Computed properties of SrCuSbI (R-3m)

This crystal was derived from SrCdSbI (R-3m) by replacing Cd by Cu.

How was it computed?
We optimised the atoms and lattice with plane-wave r2SCAN+D3(BJ) in our DFT code, keeping the symmetry. For comparison we relaxed it with the hybrid HSE06+D3(BJ) (our DFT code) and rVV10 (our DFT code).

Computing times, on virtual CPUs of a shared AMD EPYC server
Method | k-points | One run
r2SCAN+D3(BJ) (our DFT code) | 8×8×8 | 2 min on 1 CPU
rVV10 (our DFT code) | 8×8×8 | 66 s on 1 CPU
r2SCAN (our DFT code) | 8×8×8 | 82 s on 1 CPU
HISS+SOC (our DFT code) | 5×5×5 | 2.5 min on 16 CPUs
HSE06+D3(BJ) (our DFT code) | 8×8×8 | 2.1 min on 16 CPUs
One run is the wall time to compute the 8-atom cell from scratch, at fixed geometry with those k-points, plus any analysis of its bands, orbitals and charges, which differs between methods.

A machine-learned potential finds that this structure, once disturbed, distorts and gains at least 25 meV per atom. The formation energy's elemental references include the I2 molecule. HSE06+D3(BJ) (our DFT code): In tests on layered crystals, this functional made a layer's own lattice about 1% too small, and put the layers about 3% too close. HSE06+D3(BJ) tends to make a metal's bands too wide and its moments too large, so a GGA is often nearer to measurement. The density of states is a broadened average over interpolated bands, and can be 20% or more from the value at the Fermi level itself.

Where are the atoms?
The crystal is trigonal (R-3m). Its primitive cell in POSCAR format:
SrCuSbI
1.0
2.2259 3.8554 0
-2.2259 3.8554 0
0 -2.5703 14.644
Sr Cu Sb I
2 2 2 2
Direct
0.0829 0.0829 0.2486
0.9171 0.9171 0.7514
0.3071 0.3071 0.9212
0.6929 0.6929 0.0788
0.3665 0.3665 0.0994
0.6335 0.6335 0.9006
0.206 0.206 0.618
0.794 0.794 0.382

What does the calculation predict?
Formation energy (eV/atom): r2SCAN+D3(BJ) gives −1.007, HSE06+D3(BJ) gives −0.996, rVV10 gives −0.924
Volume per atom (Å³): r2SCAN+D3(BJ) gives 31.42, HSE06+D3(BJ) gives 30.01, rVV10 gives 32.36
Density of states at E_F (states/eV per atom): r2SCAN+D3(BJ) gives 0.43, HSE06+D3(BJ) gives 0.35, rVV10 gives 0.50
Highest phonon at Γ (cm⁻¹): r2SCAN+D3(BJ) gives 181, rVV10 gives 169

It has no band gap in r2SCAN+D3(BJ), and the states at the Fermi level are mainly Sb p. It has none in HSE06+D3(BJ) either.

What is known of its stability?
At 0 K, r2SCAN+D3(BJ) finds it unstable, with imaginary vibration at the zone centre (down to 29i cm⁻¹), though local-orbital rev-vdW-DF2 in the program CP2K finds no imaginary vibration at the zone centre.